Relaxed structures: InGeTe3

Films of InGeTe3 were cut with (010) or (100) faces. Each has the bulk's composition, and bare surfaces. Indices refer to the conventional cell of the ordered crystal (P21/m). The in-plane lattice was held at the bulk's, and all atoms relaxed.

InGeTe3 (P21/m), relaxed in LDA (SIESTA):
{"group": "P2_1/m", "cell": {"a": 5.631, "b": 4.214, "c": 12.619, "beta": 94.46}, "sites": [["Ge", "2e", 0.2528, 0.25, 0.0564], ["In", "2e", 0.0227, 0.75, 0.38], ["Te", "2e", 0.232, 0.75, 0.9009], ["Te", "2e", 0.2981, 0.75, 0.5844], ["Te", "2e", 0.3261, 0.75, 0.2182]]}

The (010) surface of InGeTe3 (P21/m), 10.6 Å film, relaxed in PBEsol (our DFT code):
25
Lattice="12.6269 -0.0013 0 -0.4003 5.5738 0 0 0 21.4915" pbc="T T F"
Te 0.783 4.269 6.214
Te 9.997 4.251 6.217
Te 4.72 3.96 6.365
Ge 0.831 1.465 6.842
In 7.369 4.604 6.95
In 4.702 0.06 8.532
Te 11.319 1.391 8.495
Te 7.226 1.476 8.462
Ge 11.656 4.192 8.456
Te 2.595 1.914 8.813
Ge 0.419 1.479 10.746
Te 4.993 3.979 10.746
Te 9.744 3.995 10.746
Te 0.867 4.423 10.746
In 7.435 5.491 10.746
Te 2.595 1.914 12.678
In 4.702 0.06 12.959
Te 11.319 1.391 12.997
Te 7.226 1.476 13.03
Ge 11.656 4.192 13.035
In 7.369 4.604 14.542
Ge 0.831 1.465 14.649
Te 4.72 3.96 15.126
Te 0.783 4.269 15.278
Te 9.997 4.251 15.274

The (010) surface of InGeTe3 (P21/m), 10.6 Å film, relaxed in LDA (SIESTA):
25
Lattice="12.6195 -0.0431 0 -0.4185 5.6148 0 0 0 21.4915" pbc="T T F"
Te 9.999 4.173 6.274
Te 0.723 4.295 6.275
Te 4.642 3.953 6.425
Ge 0.82 1.476 6.831
In 7.342 4.594 6.951
Te 7.259 1.48 8.426
In 4.725 0.098 8.544
Te 11.318 1.341 8.539
Ge 11.543 4.174 8.624
Te 2.663 1.991 8.767
In 7.856 -0.019 10.746
Ge 0.527 1.486 10.746
Te 9.55 3.822 10.746
Te 5.004 4.054 10.746
Te 0.929 4.469 10.746
Te 2.663 1.991 12.724
In 4.725 0.098 12.947
Ge 11.543 4.174 12.868
Te 11.318 1.341 12.952
Te 7.259 1.48 13.065
In 7.342 4.594 14.54
Ge 0.82 1.476 14.661
Te 4.642 3.953 15.067
Te 9.999 4.173 15.217
Te 0.723 4.295 15.217

The (100) surface of InGeTe3 (P21/m), 11.1 Å film, relaxed in PBEsol (our DFT code):
20
Lattice="4.2463 0 0 0 12.6269 0 0 0 22.1348" pbc="T T F"
Te 1.062 9.57 6.157
Te 1.062 4.732 6.439
Te 1.062 0.579 6.772
Ge 3.185 11.333 7.046
In 1.062 7.305 7.738
In 3.185 4.316 8.269
Ge 1.062 0.194 9.485
Te 3.185 6.9 9.575
Te 3.185 10.817 9.65
Te 3.185 2.135 9.946
Te 1.062 9.293 12.189
Te 1.062 0.61 12.484
Te 1.062 4.528 12.56
Ge 3.185 11.234 12.65
In 1.062 7.112 13.866
In 3.185 4.123 14.396
Ge 1.062 0.095 15.089
Te 3.185 10.849 15.363
Te 3.185 6.696 15.695
Te 3.185 1.858 15.977

The (100) surface of InGeTe3 (P21/m), 11.1 Å film, relaxed in r2SCAN (our DFT code):
20
Lattice="4.3029 0 0 0 12.9187 0 0 0 22.1348" pbc="T T F"
Te 1.076 9.699 6.096
Te 1.076 4.818 6.214
Te 1.076 0.387 6.667
Ge 3.227 11.447 7.008
In 1.076 7.368 7.597
In 3.227 4.326 8.017
Ge 1.076 0.2 9.403
Te 3.227 6.903 9.388
Te 3.227 11.08 9.616
Te 3.227 2.2 9.755
Te 1.076 9.492 12.38
Te 1.076 0.612 12.518
Te 1.076 4.789 12.747
Ge 3.227 11.492 12.732
In 1.076 7.366 14.118
In 3.227 4.324 14.538
Ge 1.076 0.245 15.127
Te 3.227 11.305 15.468
Te 3.227 6.874 15.921
Te 3.227 1.992 16.038

The (100) surface of InGeTe3 (P21/m), 11.1 Å film, relaxed in LDA (SIESTA):
20
Lattice="4.2137 0 0 0 12.6195 0 0 0 22.1348" pbc="T T F"
Te 1.053 9.472 6.123
Te 1.053 4.736 6.575
Te 1.053 0.69 6.797
Ge 3.16 11.347 6.944
In 1.053 7.331 7.85
In 3.16 4.341 8.41
Ge 1.053 0.245 9.491
Te 3.16 10.831 9.574
Te 3.16 6.923 9.708
Te 3.16 2.177 10.106
Te 1.053 9.244 12.028
Te 1.053 4.498 12.426
Te 1.053 0.59 12.561
Ge 3.16 11.176 12.643
In 1.053 7.08 13.725
In 3.16 4.09 14.285
Ge 1.053 0.074 15.19
Te 3.16 10.731 15.338
Te 3.16 6.685 15.559
Te 3.16 1.949 16.012
